Trigonal Ga6Al2NAs7 from first principles

Ga6Al2NAs7 was modelled from Ga6Al2PAs7 (P3m1; itself made from GaAs by substitution) by replacing P by N.

Structure relaxed by PBEsol in the program VASP. Relaxed separately: the machine-learned potential MACE-MPA-0.

Computing times, on virtual CPUs of a shared server
Method | k-points | One run
PBEsol (VASP) | 7×7×1 | 5 min on 1 CPU
r2SCAN (VASP) | 7×7×1 | 28 min on 2 CPUs
MACE-MPA-0 | n/a | under 1 s on 1 CPU
One run is the wall time to compute the 16-atom cell from scratch, at fixed geometry with those k-points, plus any analysis of its bands, orbitals and charges, which differs between methods.

A machine-learned potential finds that this structure, once disturbed, distorts and gains at least 29 meV per atom.

The crystal is trigonal (P3m1). Its primitive cell in POSCAR format:
Ga6Al2NAs7
1.0
3.9183 0 0
-1.9591 -3.3933 0
0 0 -25.582
Al N Ga As
2 1 6 7
Direct
0.3333 0.6667 0.6325
0.6667 0.3333 0.9818
0.6667 0.3333 0.9085
0.6667 0.3333 0.7622
0.3333 0.6667 0.8911
0.6667 0.3333 0.5021
0.6667 0.3333 0.2429
0.3333 0.6667 0.3725
0.3333 0.6667 0.1132
0.3333 0.6667 0.7951
0.6667 0.3333 0.6662
0.3333 0.6667 0.5361
0.6667 0.3333 0.4063
0.3333 0.6667 0.2767
0.6667 0.3333 0.1471
0.3333 0.6667 0.0177

At 0 K, MACE-MPA-0 finds it unstable, with imaginary vibration in a supercell of 64 atoms (down to 84i cm⁻¹).

Property | Method and value
Formation energy (eV/atom) | PBEsol gives −0.267, MACE-MPA-0 gives −0.318
Volume per atom (Å³) | PBEsol gives 21.26, MACE-MPA-0 gives 22.09
Bulk modulus (GPa) | MACE-MPA-0 gives 73

It has no band gap in PBEsol.